Monoclinic NiAgCu4 from first principles

The starting structure is that of Cu (Fm-3m), with 1/6 of the Cu replaced by Ni and 1/6 of the Cu replaced by Ag in one ordered arrangement.

Method
Structure relaxed by PBEsol in the program VASP. Relaxed separately: the machine-learned potential SevenNet-l3i5.

Computing times, on virtual CPUs of a shared server
Method | k-points | One run
PBEsol (VASP) | 8×13×6 | not given
TPSS (Quantum ESPRESSO) | 8×13×6 | 13 min on 16 CPUs
SevenNet-l3i5 | n/a | under 1 s on 1 CPU
One run is the wall time to compute the 6-atom cell from scratch, at fixed geometry with those k-points, plus any analysis of its bands, orbitals and charges, which differs between methods.

The density of states is a broadened average over interpolated bands, and can be 20% or more from the value at the Fermi level itself. The properties listed below are for a state with no moment on Ni.

Properties
Method | Formation energy (eV/atom) | Volume per atom (Å³) | Bulk modulus (GPa) | Density of states at E_F (states/eV per atom)
PBEsol | 0.078 | 12.10 | n/a | 0.39
SevenNet-l3i5 | 0.083 | 12.76 | 134 | n/a

It has no band gap in PBEsol, and the states at the Fermi level are mainly Ni d and Cu d. The force field EAM has no result, as it relaxes the crystal to another structure.

Stability
At 0 K, SevenNet-l3i5 finds no imaginary vibration in a supercell of 48 atoms. In PBEsol it is unstable against its elements.

Structure
The crystal is monoclinic (Pm). Its primitive cell in extended XYZ format, in Å:
6
Lattice="4.4116 0 0.0881 0 2.6237 0 0.1242 0 6.2756" pbc="T T T"
Ni 1.471 0 2.109
Cu 0.051 0 0.006
Cu 2.191 1.312 0.159
Cu 3.735 1.312 2.085
Cu 0.815 1.312 4.159
Ag 3.015 0 4.254